Relaxed structures: Hf2TaS5Te

In Hf2TaS5Te, one S atom in 20 (site 4 of 5) was replaced by P, Cl or Se. All runs used one cell of 36 atoms, in which the atoms and the lattice relaxed.

Hf2TaS5Te (P3m1), relaxed in HSE06+D3(BJ):
{"group": "P3m1", "cell": {"a": 3.529, "c": 17.545}, "sites": [["Hf", "1a", 0, 0, 0.3294], ["Hf", "1a", 0, 0, 0.6511], ["S", "1b", "1/3", "2/3", 0.0904], ["S", "1b", "1/3", "2/3", 0.4135], ["S", "1c", "2/3", "1/3", 0.2455], ["S", "1c", "2/3", "1/3", 0.5705], ["S", "1c", "2/3", "1/3", 0.9268], ["Ta", "1a", 0, 0, 0.0088], ["Te", "1b", "1/3", "2/3", 0.764]]}

P substituting for S (site 4 of 5) in Hf2TaS5Te (P3m1), 1 in 20, relaxed in r2SCAN+D3(BJ):
{"group": "P3m1", "cell": {"a": 7.164, "c": 18.059}, "sites": [["Hf", "1b", "1/3", "2/3", 0.3301], ["Hf", "1b", "1/3", "2/3", 0.646], ["Hf", "3d", 0.3288, 0.1644, 0.331], ["Hf", "3d", 0.3333, 0.1666, 0.6472], ["P", "1a", 0, 0, 0.4145], ["S", "1a", 0, 0, 0.0897], ["S", "1c", "2/3", "1/3", 0.25], ["S", "1c", "2/3", "1/3", 0.5712], ["S", "1c", "2/3", "1/3", 0.9323], ["S", "3d", 0.0017, 0.5009, 0.4112], ["S", "3d", 0.1658, 0.3316, 0.5707], ["S", "3d", 0.1667, 0.3334, 0.9324], ["S", "3d", 0.1676, 0.3353, 0.2488], ["S", "3d", 0.5001, 0.0001, 0.0898], ["Ta", "1b", "1/3", "2/3", 0.0116], ["Ta", "3d", 0.3335, 0.1667, 0.0115], ["Te", "1a", 0, 0, 0.7571], ["Te", "3d", 0.0008, 0.5004, 0.7568]]}

P substituting for S (site 4 of 5) in Hf2TaS5Te (P3m1), 1 in 20, relaxed in rVV10:
{"group": "P3m1", "cell": {"a": 7.252, "c": 18.096}, "sites": [["Hf", "1b", "1/3", "2/3", 0.3296], ["Hf", "1b", "1/3", "2/3", 0.646], ["Hf", "3d", 0.3286, 0.1643, 0.3305], ["Hf", "3d", 0.3334, 0.1667, 0.6472], ["P", "1a", 0, 0, 0.4148], ["S", "1a", 0, 0, 0.0909], ["S", "1c", "2/3", "1/3", 0.2487], ["S", "1c", "2/3", "1/3", 0.5704], ["S", "1c", "2/3", "1/3", 0.9314], ["S", "3d", 0.0016, 0.5008, 0.4114], ["S", "3d", 0.1658, 0.3316, 0.5699], ["S", "3d", 0.1667, 0.3334, 0.9315], ["S", "3d", 0.1677, 0.3354, 0.2475], ["S", "3d", 0.5001, 0.0001, 0.0909], ["Ta", "1b", "1/3", "2/3", 0.0117], ["Ta", "3d", 0.3335, 0.1668, 0.0117], ["Te", "1a", 0, 0, 0.7589], ["Te", "3d", 0.0008, 0.5004, 0.7586]]}

P substituting for S (site 4 of 5) in Hf2TaS5Te (P3m1), 1 in 20, relaxed in HSE06+D3(BJ):
{"group": "P3m1", "cell": {"a": 7.061, "c": 17.413}, "sites": [["Hf", "1b", "1/3", "2/3", 0.3299], ["Hf", "1b", "1/3", "2/3", 0.647], ["Hf", "3d", 0.3287, 0.1644, 0.3308], ["Hf", "3d", 0.3333, 0.1666, 0.6488], ["P", "1a", 0, 0, 0.4182], ["S", "1a", 0, 0, 0.0923], ["S", "1c", "2/3", "1/3", 0.246], ["S", "1c", "2/3", "1/3", 0.5687], ["S", "1c", "2/3", "1/3", 0.9272], ["S", "3d", 0.0016, 0.5008, 0.4147], ["S", "3d", 0.1653, 0.3306, 0.568], ["S", "3d", 0.1667, 0.3334, 0.9274], ["S", "3d", 0.1678, 0.3355, 0.2446], ["S", "3d", 0.5001, 0.0002, 0.0924], ["Ta", "1b", "1/3", "2/3", 0.0104], ["Ta", "3d", 0.3336, 0.1668, 0.0103], ["Te", "1a", 0, 0, 0.7628], ["Te", "3d", 0.0013, 0.5007, 0.7623]]}

Cl substituting for S (site 4 of 5) in Hf2TaS5Te (P3m1), 1 in 20, relaxed in r2SCAN+D3(BJ):
{"group": "P3m1", "cell": {"a": 7.139, "c": 18.269}, "sites": [["Cl", "1a", 0, 0, 0.4132], ["Hf", "1b", "1/3", "2/3", 0.3296], ["Hf", "1b", "1/3", "2/3", 0.6505], ["Hf", "3d", 0.3335, 0.1667, 0.6504], ["Hf", "3d", 0.3433, 0.1716, 0.3272], ["S", "1a", 0, 0, 0.0881], ["S", "1c", "2/3", "1/3", 0.2457], ["S", "1c", "2/3", "1/3", 0.5737], ["S", "1c", "2/3", "1/3", 0.9318], ["S", "3d", 0.0001, 0.5001, 0.088], ["S", "3d", 0.1652, 0.3303, 0.25], ["S", "3d", 0.1667, 0.3333, 0.9317], ["S", "3d", 0.1668, 0.3336, 0.5736], ["S", "3d", 0.5011, 0.0023, 0.4096], ["Ta", "1b", "1/3", "2/3", 0.01], ["Ta", "3d", 0.333, 0.1665, 0.01], ["Te", "1a", 0, 0, 0.7589], ["Te", "3d", 0, 0.5, 0.7589]]}

Cl substituting for S (site 4 of 5) in Hf2TaS5Te (P3m1), 1 in 20, relaxed in rVV10:
{"group": "P3m1", "cell": {"a": 7.229, "c": 18.252}, "sites": [["Cl", "1a", 0, 0, 0.4145], ["Hf", "1b", "1/3", "2/3", 0.3297], ["Hf", "1b", "1/3", "2/3", 0.6496], ["Hf", "3d", 0.3335, 0.1667, 0.6495], ["Hf", "3d", 0.3437, 0.1719, 0.3272], ["S", "1a", 0, 0, 0.0897], ["S", "1c", "2/3", "1/3", 0.2445], ["S", "1c", "2/3", "1/3", 0.5719], ["S", "1c", "2/3", "1/3", 0.9311], ["S", "3d", 0.0002, 0.5001, 0.0896], ["S", "3d", 0.1651, 0.3303, 0.2491], ["S", "3d", 0.1667, 0.3333, 0.9309], ["S", "3d", 0.1668, 0.3336, 0.5719], ["S", "3d", 0.5011, 0.0023, 0.4107], ["Ta", "1b", "1/3", "2/3", 0.0105], ["Ta", "3d", 0.3328, 0.1664, 0.0104], ["Te", "1a", 0, 0, 0.7601], ["Te", "3d", 0.5, 0, 0.7601]]}

Cl substituting for S (site 4 of 5) in Hf2TaS5Te (P3m1), 1 in 20, relaxed in HSE06+D3(BJ):
{"group": "P3m1", "cell": {"a": 7.036, "c": 17.596}, "sites": [["Cl", "1a", 0, 0, 0.4165], ["Hf", "1b", "1/3", "2/3", 0.3293], ["Hf", "1b", "1/3", "2/3", 0.6523], ["Hf", "3d", 0.3335, 0.1667, 0.6521], ["Hf", "3d", 0.3425, 0.1712, 0.327], ["S", "1a", 0, 0, 0.0904], ["S", "1c", "2/3", "1/3", 0.2416], ["S", "1c", "2/3", "1/3", 0.571], ["S", "1c", "2/3", "1/3", 0.9269], ["S", "3d", 0.0003, 0.5001, 0.0904], ["S", "3d", 0.1653, 0.3305, 0.2457], ["S", "3d", 0.1666, 0.3332, 0.9267], ["S", "3d", 0.1669, 0.3339, 0.5711], ["S", "3d", 0.5011, 0.0021, 0.4132], ["Ta", "1b", "1/3", "2/3", 0.0086], ["Ta", "3d", 0.3329, 0.1665, 0.0087], ["Te", "1a", 0, 0, 0.7647], ["Te", "3d", 0.5001, 0.0001, 0.7647]]}

Se substituting for S (site 4 of 5) in Hf2TaS5Te (P3m1), 1 in 20, relaxed in r2SCAN+D3(BJ):
{"group": "P3m1", "cell": {"a": 7.168, "c": 18.279}, "sites": [["Hf", "1b", "1/3", "2/3", 0.3286], ["Hf", "1b", "1/3", "2/3", 0.651], ["Hf", "3d", 0.3335, 0.1667, 0.6507], ["Hf", "3d", 0.3354, 0.1677, 0.3275], ["S", "1a", 0, 0, 0.0873], ["S", "1c", "2/3", "1/3", 0.2478], ["S", "1c", "2/3", "1/3", 0.5745], ["S", "1c", "2/3", "1/3", 0.9319], ["S", "3d", 0, 0.5, 0.0874], ["S", "3d", 0.1664, 0.3329, 0.2487], ["S", "3d", 0.1667, 0.3333, 0.9318], ["S", "3d", 0.1669, 0.3337, 0.5748], ["S", "3d", 0.5001, 0.0002, 0.4079], ["Se", "1a", 0, 0, 0.4173], ["Ta", "1b", "1/3", "2/3", 0.0098], ["Ta", "3d", 0.3332, 0.1666, 0.0098], ["Te", "1a", 0, 0, 0.7589], ["Te", "3d", 0.5001, 0.0002, 0.7591]]}

Se substituting for S (site 4 of 5) in Hf2TaS5Te (P3m1), 1 in 20, relaxed in rVV10:
{"group": "P3m1", "cell": {"a": 7.255, "c": 18.268}, "sites": [["Hf", "1b", "1/3", "2/3", 0.3287], ["Hf", "1b", "1/3", "2/3", 0.6502], ["Hf", "3d", 0.3335, 0.1668, 0.65], ["Hf", "3d", 0.3355, 0.1677, 0.3272], ["S", "1a", 0, 0, 0.089], ["S", "1c", "2/3", "1/3", 0.2465], ["S", "1c", "2/3", "1/3", 0.5729], ["S", "1c", "2/3", "1/3", 0.9311], ["S", "3d", 0, 0.5, 0.089], ["S", "3d", 0.1665, 0.333, 0.2475], ["S", "3d", 0.1667, 0.3333, 0.9311], ["S", "3d", 0.1669, 0.3338, 0.5733], ["S", "3d", 0.5002, 0.0003, 0.4087], ["Se", "1a", 0, 0, 0.4187], ["Ta", "1b", "1/3", "2/3", 0.0103], ["Ta", "3d", 0.3332, 0.1666, 0.0103], ["Te", "1a", 0, 0, 0.7603], ["Te", "3d", 0.5001, 0.0002, 0.7604]]}

Se substituting for S (site 4 of 5) in Hf2TaS5Te (P3m1), 1 in 20, relaxed in HSE06+D3(BJ):
{"group": "P3m1", "cell": {"a": 7.063, "c": 17.608}, "sites": [["Hf", "1b", "1/3", "2/3", 0.3287], ["Hf", "1b", "1/3", "2/3", 0.6524], ["Hf", "3d", 0.3335, 0.1668, 0.652], ["Hf", "3d", 0.3353, 0.1677, 0.3273], ["S", "1a", 0, 0, 0.0898], ["S", "1c", "2/3", "1/3", 0.2436], ["S", "1c", "2/3", "1/3", 0.5716], ["S", "1c", "2/3", "1/3", 0.927], ["S", "3d", 0.0001, 0.5, 0.0898], ["S", "3d", 0.1666, 0.3333, 0.9269], ["S", "3d", 0.1667, 0.3334, 0.2446], ["S", "3d", 0.167, 0.3339, 0.5719], ["S", "3d", 0.5002, 0.0005, 0.4118], ["Se", "1a", 0, 0, 0.421], ["Ta", "1b", "1/3", "2/3", 0.0086], ["Ta", "3d", 0.3333, 0.1666, 0.0086], ["Te", "1a", 0, 0, 0.7644], ["Te", "3d", 0.5001, 0.0002, 0.7646]]}
